Relaxed structures: SrPdIn

In SrPdIn, every In atom was replaced by Al, Ga or Tl. Each began in the structure of SrPdIn, and the atoms and the lattice relaxed within its symmetry.

SrPdIn (P-62m), relaxed in PBEsol (our DFT code):
{"group": "P-62m", "cell": {"a": 7.534, "c": 4.399}, "sites": [["In", "3g", 0, 0.2439, 0.5], ["Pd", "1a", 0, 0, 0], ["Pd", "2d", "1/3", "2/3", 0.5], ["Sr", "3f", 0, 0.5867, 0]]}

SrPdIn (P-62m), relaxed in AM05 (VASP):
{"group": "P-62m", "cell": {"a": 7.553, "c": 4.415}, "sites": [["In", "3g", 0, 0.2433, 0.5], ["Pd", "1a", 0, 0, 0], ["Pd", "2d", "1/3", "2/3", 0.5], ["Sr", "3f", 0, 0.5867, 0]]}

SrPdIn (P-62m), relaxed in MS0 (VASP):
{"group": "P-62m", "cell": {"a": 7.612, "c": 4.444}, "sites": [["In", "3g", 0, 0.241, 0.5], ["Pd", "1a", 0, 0, 0], ["Pd", "2d", "1/3", "2/3", 0.5], ["Sr", "3f", 0, 0.586, 0]]}

SrPdIn (P-62m), relaxed in HSE06 (our DFT code):
{"group": "P-62m", "cell": {"a": 7.663, "c": 4.457}, "sites": [["In", "3g", 0, 0.2417, 0.5], ["Pd", "1a", 0, 0, 0], ["Pd", "2d", "1/3", "2/3", 0.5], ["Sr", "3f", 0, 0.5874, 0]]}

SrPdAl (P-62m), relaxed in AM05 (VASP):
{"group": "P-62m", "cell": {"a": 7.146, "c": 4.439}, "sites": [["Al", "3g", 0, 0.2267, 0.5], ["Pd", "1a", 0, 0, 0], ["Pd", "2d", "1/3", "2/3", 0.5], ["Sr", "3f", 0, 0.5782, 0]]}

SrPdAl (P-62m), relaxed in r2SCAN (our DFT code):
{"group": "P-62m", "cell": {"a": 7.25, "c": 4.434}, "sites": [["Al", "3g", 0, 0.2228, 0.5], ["Pd", "1a", 0, 0, 0], ["Pd", "2d", "1/3", "2/3", 0.5], ["Sr", "3f", 0, 0.5782, 0]]}

SrPdAl (P-62m), relaxed in MS0 (VASP):
{"group": "P-62m", "cell": {"a": 7.242, "c": 4.449}, "sites": [["Al", "3g", 0, 0.226, 0.5], ["Pd", "1a", 0, 0, 0], ["Pd", "2d", "1/3", "2/3", 0.5], ["Sr", "3f", 0, 0.5785, 0]]}

SrPdGa (P-62m), relaxed in AM05 (VASP):
{"group": "P-62m", "cell": {"a": 7.255, "c": 4.274}, "sites": [["Ga", "3g", 0, 0.2324, 0.5], ["Pd", "1a", 0, 0, 0], ["Pd", "2d", "1/3", "2/3", 0.5], ["Sr", "3f", 0, 0.5816, 0]]}

SrPdGa (P-62m), relaxed in r2SCAN (our DFT code):
{"group": "P-62m", "cell": {"a": 7.346, "c": 4.278}, "sites": [["Ga", "3g", 0, 0.2293, 0.5], ["Pd", "1a", 0, 0, 0], ["Pd", "2d", "1/3", "2/3", 0.5], ["Sr", "3f", 0, 0.5815, 0]]}

SrPdGa (P-62m), relaxed in MS0 (VASP):
{"group": "P-62m", "cell": {"a": 7.274, "c": 4.341}, "sites": [["Ga", "3g", 0, 0.2417, 0.5], ["Pd", "1a", 0, 0, 0], ["Pd", "2d", "1/3", "2/3", 0.5], ["Sr", "3f", 0, 0.5861, 0]]}

SrPdTl (P-62m), relaxed in AM05 (VASP):
{"group": "P-62m", "cell": {"a": 7.89, "c": 4.15}, "sites": [["Pd", "1a", 0, 0, 0], ["Pd", "2d", "1/3", "2/3", 0.5], ["Sr", "3f", 0, 0.595, 0], ["Tl", "3g", 0, 0.2557, 0.5]]}

SrPdTl (P-62m), relaxed in r2SCAN (our DFT code):
{"group": "P-62m", "cell": {"a": 7.957, "c": 4.179}, "sites": [["Pd", "1a", 0, 0, 0], ["Pd", "2d", "1/3", "2/3", 0.5], ["Sr", "3f", 0, 0.5951, 0], ["Tl", "3g", 0, 0.2558, 0.5]]}

SrPdTl (P-62m), relaxed in MS0 (VASP):
{"group": "P-62m", "cell": {"a": 7.919, "c": 4.192}, "sites": [["Pd", "1a", 0, 0, 0], ["Pd", "2d", "1/3", "2/3", 0.5], ["Sr", "3f", 0, 0.5947, 0], ["Tl", "3g", 0, 0.2548, 0.5]]}

SrPdTl (P-62m), relaxed in HSE06 (our DFT code):
{"group": "P-62m", "cell": {"a": 8.007, "c": 4.183}, "sites": [["Pd", "1a", 0, 0, 0], ["Pd", "2d", "1/3", "2/3", 0.5], ["Sr", "3f", 0, 0.5945, 0], ["Tl", "3g", 0, 0.2542, 0.5]]}

SrPdAl (P-62m), held on the lattice of SrPdIn, relaxed in PBEsol (our DFT code):
{"group": "P-62m", "cell": {"a": 7.534, "c": 4.399}, "sites": [["Al", "3g", 0, 0.2242, 0.5], ["Pd", "1a", 0, 0, 0], ["Pd", "2d", "1/3", "2/3", 0.5], ["Sr", "3f", 0, 0.5798, 0]]}

SrPdAl (P-62m), held on the lattice of SrPdIn, relaxed in AM05 (VASP):
{"group": "P-62m", "cell": {"a": 7.553, "c": 4.415}, "sites": [["Al", "3g", 0, 0.2231, 0.5], ["Pd", "1a", 0, 0, 0], ["Pd", "2d", "1/3", "2/3", 0.5], ["Sr", "3f", 0, 0.5799, 0]]}

SrPdAl (P-62m), held on the lattice of SrPdIn, relaxed in r2SCAN (our DFT code):
{"group": "P-62m", "cell": {"a": 7.631, "c": 4.436}, "sites": [["Al", "3g", 0, 0.2175, 0.5], ["Pd", "1a", 0, 0, 0], ["Pd", "2d", "1/3", "2/3", 0.5], ["Sr", "3f", 0, 0.5791, 0]]}

SrPdAl (P-62m), held on the lattice of SrPdIn, relaxed in MS0 (VASP):
{"group": "P-62m", "cell": {"a": 7.611, "c": 4.444}, "sites": [["Al", "3g", 0, 0.2221, 0.5], ["Pd", "1a", 0, 0, 0], ["Pd", "2d", "1/3", "2/3", 0.5], ["Sr", "3f", 0, 0.5794, 0]]}
